Computed properties of RuRhAl (P3m1)

RuRhAl was modelled from CoAgAl (P3m1; itself made from Al by substitution) by replacing Ag by Rh, then replacing Co by Ru.

How was it computed?
We optimised the atoms and lattice with plane-wave PBEsol in Quantum ESPRESSO, keeping the symmetry. For comparison we relaxed it with the machine-learned potential MACE-MPA-0.

Computing times, on virtual CPUs of a shared server
Method | k-points | One run
PBEsol (Quantum ESPRESSO) | 15×15×6 | 1.7 min on 1 CPU
MACE-MPA-0 | n/a | under 1 s on 1 CPU
One run is the wall time to compute the 3-atom cell from scratch, at fixed geometry with those k-points, plus any analysis of its bands, orbitals and charges, which differs between methods.

The density of states is a broadened average over interpolated bands, and can be 20% or more from the value at the Fermi level itself. The Fermi velocity is from interpolated bands, which at times puts it 10 to 20% too low.

Where are the atoms?
The crystal is trigonal (P3m1). Its primitive cell in extended XYZ format, in Å:
3
Lattice="1.3681 2.3695 0 1.3681 -2.3695 0 0 0 -6.2617" pbc="T T T"
Al 1.368 0.79 -4.186
Ru 1.368 -0.79 -2.113
Rh 0 0 -6.224

What does the calculation predict?
Formation energy (eV/atom): PBEsol gives −0.315, MACE-MPA-0 gives −0.332
Volume per atom (Å³): PBEsol gives 13.53, MACE-MPA-0 gives 14.07
Bulk modulus (GPa): MACE-MPA-0 gives 232
Density of states at E_F (states/eV per atom): PBEsol gives 0.68
Mean Fermi velocity (10⁵ m/s): PBEsol gives 3.9

It has no band gap in PBEsol, and the states at the Fermi level are mainly Ru d and Rh d.

What is known of its stability?
At 0 K, MACE-MPA-0 finds no imaginary vibration in a supercell of 12 atoms.